Relaxed structures: SnSi7C8

The amount of Bi in SnSi7C8 was varied, by putting it in place of one Si atom (site 4 of 7) in cells of 32 and 16 atoms. In each cell the atoms and the lattice relaxed.

SnSi7C8 (Cm), relaxed in PBE (GPAW):
{"group": "Cm", "cell": {"a": 21.427, "b": 3.159, "c": 5.479, "beta": 104.79}, "sites": [["C", "2a", 0.1146, 0.5, 0.9484], ["C", "2a", 0.1255, 0, 0.4575], ["C", "2a", 0.2534, 0.5, 0.7279], ["C", "2a", 0.2582, 0, 0.2863], ["C", "2a", 0.3741, 0, 0.0407], ["C", "2a", 0.3785, 0.5, 0.5452], ["C", "2a", 0.4976, 0.5, 0.0012], ["C", "2a", 0.4998, 0, 0.4957], ["Si", "2a", 0.0892, 0, 0.0931], ["Si", "2a", 0.0922, 0.5, 0.5876], ["Si", "2a", 0.2207, 0, 0.5519], ["Si", "2a", 0.3454, 0.5, 0.8405], ["Si", "2a", 0.3477, 0, 0.3523], ["Si", "2a", 0.4669, 0, 0.1337], ["Si", "2a", 0.4701, 0.5, 0.6364], ["Sn", "2a", 0.2182, 0.5, 0.0533]]}

Bi substituting for Si (site 4 of 7) in SnSi7C8 (Cm), 7.14% Bi, relaxed in PBE (GPAW):
32
Lattice="0.0004 6.3985 0.0011 1.435 3.1984 -5.3893 -9.4091 -1.6011 -5.3561" pbc="T T T"
Si -7.546 6.396 -9.685
Bi -7.555 3.193 -9.646
C -5.659 6.396 -9.181
C -5.384 3.198 -9.103
C -8.671 6.395 -8.072
Sn -2.824 7.994 -7.459
Sn -2.747 4.802 -7.442
Si -5.56 3.205 -7.159
Si -5.629 6.392 -7.212
Si -8.334 1.607 -6.986
Si -8.338 4.788 -6.987
C -3.8 3.212 -6.57
C -3.854 6.384 -6.606
C -6.468 1.605 -6.5
C -6.48 4.792 -6.504
Si -0.43 3.167 -5.887
Si -0.433 6.427 -5.884
Si -3.455 3.197 -4.764
Si -3.501 6.398 -4.784
Si -6.193 1.628 -4.561
Si -6.198 4.769 -4.568
C -1.55 3.198 -4.264
C -1.573 6.399 -4.273
C -4.326 1.615 -4.179
C -4.335 4.781 -4.19
Si -1.131 1.597 -3.208
Si -1.219 4.801 -3.186
C 0.558 4.801 -2.504
C -2.079 1.6 -1.512
C -2.196 4.797 -1.537
C -0.017 3.383 -0.103
C -0.017 6.212 -0.107

Bi substituting for Si (site 4 of 7) in SnSi7C8 (Cm), 14.3% Bi, spin-polarized, relaxed in PBE (GPAW):
16
Lattice="0 3.2232 0 -1.4777 0 5.4546 9.6647 -1.6116 5.4129" pbc="T T T"
Bi 0.474 1.612 1.136
C 2.788 1.612 1.661
Sn 5.28 0 3.318
Si 2.49 1.612 3.607
Si -0.423 0 3.797
C 4.261 1.612 4.23
C 1.534 0 4.275
Si 7.669 1.612 4.869
Si 4.665 1.612 6.046
Si 1.944 0 6.257
C 3.814 0 6.626
C 6.585 1.612 6.551
Si 6.928 0 7.656
C 8.717 0 8.33
C 5.889 0 9.306
C 8.039 1.612 10.606
